Crystal record: SrAgIn2 (R3m)

The starting structure is a calculated one from the Alexandria database (agm003179370).

r2SCAN: meta-GGA DFT (our DFT code), gave the structure
HSE06: hybrid DFT (our DFT code), relaxed for itself

Computing times, on virtual CPUs of a shared AMD EPYC server
Method | k-points | One run
r2SCAN (our DFT code) | 9×9×9 | 61 s on 1 CPU
MS0 (VASP) | 9×9×9 | not given
r2SCAN+SOC (our DFT code) | 9×9×9 | 2.5 min on 1 CPU
HSE06 (our DFT code) | 9×9×9 | 50 s on 8 CPUs
One run is the wall time to compute the 4-atom cell from scratch, at fixed geometry with those k-points, plus any analysis of its bands, orbitals and charges, which differs between methods.

The plasma energy is the unscreened one, from the bands' slopes on the Fermi surface, which was sampled on a fine grid of its own, and not on the k-mesh. It is not the plasmon's energy, which is shifted by transitions between bands. Among metals that have been measured, Drude fits to optical data mostly come within 10% of such values for simple and noble metals. They are up to about 40% lower for transition metals and their compounds, and lower still for strongly correlated ones. The mean over directions is a root mean square. The resistivity is only the part that phonons cause in a perfect, ordered crystal, by the Boltzmann equation with harmonic phonons and no thermal expansion. In tests, half of 74 compounds measured 1.1 to 2 times r2SCAN's value, or 1.2 to 2.1 times PBEsol's, in part from their defects. A quarter measured more, carbides often several times as much, and a few about a third less than was computed. The mean over directions is the inverse of the mean conductivity, and is near a polycrystal's value. HSE06 tends to make a metal's bands too wide and its moments too large, so a GGA is often nearer to measurement.

The crystal is trigonal (R3m). Its primitive cell in extended XYZ format, in Å:
4
Lattice="-2.3824 4.1264 0 2.3824 4.1264 0 -2.3824 -1.3755 -5.8381" pbc="T T T"
Sr -2.382 4.126 -0.009
Ag -2.382 4.126 -3.342
In -2.382 1.375 -3.679
In 0 2.751 -2.158

At 0 K, r2SCAN finds no imaginary vibration in a supercell of 256 atoms.

Method | Formation energy (eV/atom) | Volume per atom (Å³) | Resistivity from phonons at 300 K (mean over directions), in μΩ cm | Drude plasma energy (mean over directions), in eV
r2SCAN | −0.372 | 28.70 | 23.5 | 4.89
HSE06 | −0.327 | 29.09 | n/a | n/a

It has no band gap in r2SCAN. It has none in HSE06 either.